Relaxed structures: Al3BP2As2

In Al3BP2As2, one Al atom in 12 (next to 4 As) was replaced by Cd or Sn. All runs used one cell of 32 atoms, in which the atoms and the lattice relaxed.

Al3BP2As2 (Pmm2), relaxed in r2SCAN+D3(BJ)-ATM (our DFT code):
{"group": "Pmm2", "cell": {"a": 3.729, "b": 3.752, "c": 10.942}, "sites": [["Al", "1b", 0, 0.5, 0.5147], ["Al", "1b", 0, 0.5, 0.9845], ["Al", "1c", 0.5, 0, 0.2412], ["As", "1a", 0, 0, 0.3787], ["As", "1d", 0.5, 0.5, 0.654], ["B", "1c", 0.5, 0, 0.7585], ["P", "1a", 0, 0, 0.8551], ["P", "1d", 0.5, 0.5, 0.1134]]}

Cd substituting for Al (next to 4 As) in Al3BP2As2 (Pmm2), 1 in 12, relaxed in r2SCAN (our DFT code):
{"group": "Fmm2", "cell": {"a": 7.478, "b": 14.949, "c": 22.339}, "sites": [["Al", "4a", 0, 0, 0.007], ["Al", "4a", 0, 0, 0.2408], ["Al", "4a", 0, 0, 0.5076], ["Al", "8c", 0, 0.249, 0.7419], ["Al", "8c", 0, 0.249, 0.008], ["Al", "16e", 0.2466, 0.1275, 0.3809], ["As", "8b", 0.25, 0.25, 0.31], ["As", "8c", 0, 0.1256, 0.172], ["As", "8c", 0, 0.1284, 0.6693], ["As", "8d", 0.2329, 0, 0.3167], ["B", "16e", 0.2485, 0.1265, 0.6193], ["Cd", "4a", 0, 0, 0.7446], ["P", "8b", 0.25, 0.25, 0.0715], ["P", "8c", 0, 0.1253, 0.9431], ["P", "8c", 0, 0.1268, 0.4453], ["P", "8d", 0.2497, 0, 0.0718]]}

Cd substituting for Al (next to 4 As) in Al3BP2As2 (Pmm2), 1 in 12, relaxed in PBEsol (GPAW):
{"group": "Fmm2", "cell": {"a": 7.465, "b": 14.86, "c": 22.378}, "sites": [["Al", "4a", 0, 0, 0.0073], ["Al", "4a", 0, 0, 0.2408], ["Al", "4a", 0, 0, 0.5082], ["Al", "8c", 0, 0.2485, 0.7414], ["Al", "8c", 0, 0.2489, 0.0086], ["Al", "16e", 0.2464, 0.1275, 0.3811], ["As", "8b", 0.25, 0.25, 0.3096], ["As", "8c", 0, 0.1256, 0.1711], ["As", "8c", 0, 0.1272, 0.6686], ["As", "8d", 0.2346, 0, 0.3161], ["B", "16e", 0.249, 0.1261, 0.6191], ["Cd", "4a", 0, 0, 0.7445], ["P", "8b", 0.25, 0.25, 0.0724], ["P", "8c", 0, 0.1254, 0.9433], ["P", "8c", 0, 0.1268, 0.4456], ["P", "8d", 0.2494, 0, 0.0726]]}

Cd substituting for Al (next to 4 As) in Al3BP2As2 (Pmm2), 1 in 12, relaxed in r2SCAN+D3(BJ)-ATM (our DFT code):
{"group": "Fmm2", "cell": {"a": 7.434, "b": 14.916, "c": 22.283}, "sites": [["Al", "4a", 0, 0, 0.007], ["Al", "4a", 0, 0, 0.24], ["Al", "4a", 0, 0, 0.5076], ["Al", "8c", 0, 0.2489, 0.008], ["Al", "8c", 0, 0.249, 0.7416], ["Al", "16e", 0.2465, 0.1279, 0.3808], ["As", "8b", 0.25, 0.25, 0.3099], ["As", "8c", 0, 0.1257, 0.1719], ["As", "8c", 0, 0.1283, 0.6695], ["As", "8d", 0.2313, 0, 0.317], ["B", "16e", 0.2485, 0.1264, 0.6193], ["Cd", "4a", 0, 0, 0.7446], ["P", "8b", 0.25, 0.25, 0.0716], ["P", "8c", 0, 0.1252, 0.9432], ["P", "8c", 0, 0.1269, 0.4455], ["P", "8d", 0.2497, 0, 0.0719]]}

Sn substituting for Al (next to 4 As) in Al3BP2As2 (Pmm2), 1 in 12, relaxed in r2SCAN (our DFT code):
{"group": "Fmm2", "cell": {"a": 7.655, "b": 15.044, "c": 21.792}, "sites": [["Al", "4a", 0, 0, 0.0089], ["Al", "4a", 0, 0, 0.2394], ["Al", "4a", 0, 0, 0.5091], ["Al", "8c", 0, 0.2475, 0.2425], ["Al", "8c", 0, 0.2499, 0.009], ["Al", "16e", 0.2493, 0.1276, 0.3815], ["As", "8b", 0.25, 0.25, 0.3099], ["As", "8c", 0, 0.1253, 0.1711], ["As", "8c", 0, 0.1325, 0.6684], ["As", "8d", 0.2344, 0, 0.3141], ["B", "16e", 0.2477, 0.1251, 0.1199], ["P", "8b", 0.25, 0.25, 0.0719], ["P", "8c", 0, 0.1251, 0.9437], ["P", "8c", 0, 0.1254, 0.4443], ["P", "8d", 0.2499, 0, 0.0723], ["Sn", "4a", 0, 0, 0.7425]]}

Sn substituting for Al (next to 4 As) in Al3BP2As2 (Pmm2), 1 in 12, relaxed in PBEsol (GPAW):
{"group": "Fmm2", "cell": {"a": 7.636, "b": 14.996, "c": 21.808}, "sites": [["Al", "4a", 0, 0, 0.4904], ["Al", "4a", 0, 0, 0.7614], ["Al", "4a", 0, 0, 0.9906], ["Al", "8c", 0, 0.2474, 0.7579], ["Al", "8c", 0, 0.2499, 0.9904], ["Al", "16e", 0.2493, 0.1277, 0.6183], ["As", "8b", 0.25, 0.25, 0.1903], ["As", "8c", 0, 0.1254, 0.8301], ["As", "8c", 0, 0.1324, 0.3324], ["As", "8d", 0.2332, 0, 0.686], ["B", "16e", 0.2484, 0.1249, 0.8805], ["P", "8b", 0.25, 0.25, 0.4272], ["P", "8c", 0, 0.1251, 0.0559], ["P", "8c", 0, 0.1254, 0.5553], ["P", "8d", 0.25, 0, 0.4269], ["Sn", "4a", 0, 0, 0.2575]]}

Sn substituting for Al (next to 4 As) in Al3BP2As2 (Pmm2), 1 in 12, relaxed in r2SCAN+D3(BJ)-ATM (our DFT code):
{"group": "Fmm2", "cell": {"a": 7.631, "b": 14.992, "c": 21.716}, "sites": [["Al", "4a", 0, 0, 0.4909], ["Al", "4a", 0, 0, 0.7606], ["Al", "4a", 0, 0, 0.9911], ["Al", "8c", 0, 0.2475, 0.7575], ["Al", "8c", 0, 0.2498, 0.9909], ["Al", "16e", 0.2494, 0.1277, 0.6185], ["As", "8b", 0.25, 0.25, 0.1901], ["As", "8c", 0, 0.1253, 0.829], ["As", "8c", 0, 0.1325, 0.3317], ["As", "8d", 0.2343, 0, 0.6859], ["B", "16e", 0.2477, 0.125, 0.8801], ["P", "8b", 0.25, 0.25, 0.428], ["P", "8c", 0, 0.125, 0.0563], ["P", "8c", 0, 0.1254, 0.5557], ["P", "8d", 0.2499, 0, 0.9276], ["Sn", "4a", 0, 0, 0.2576]]}
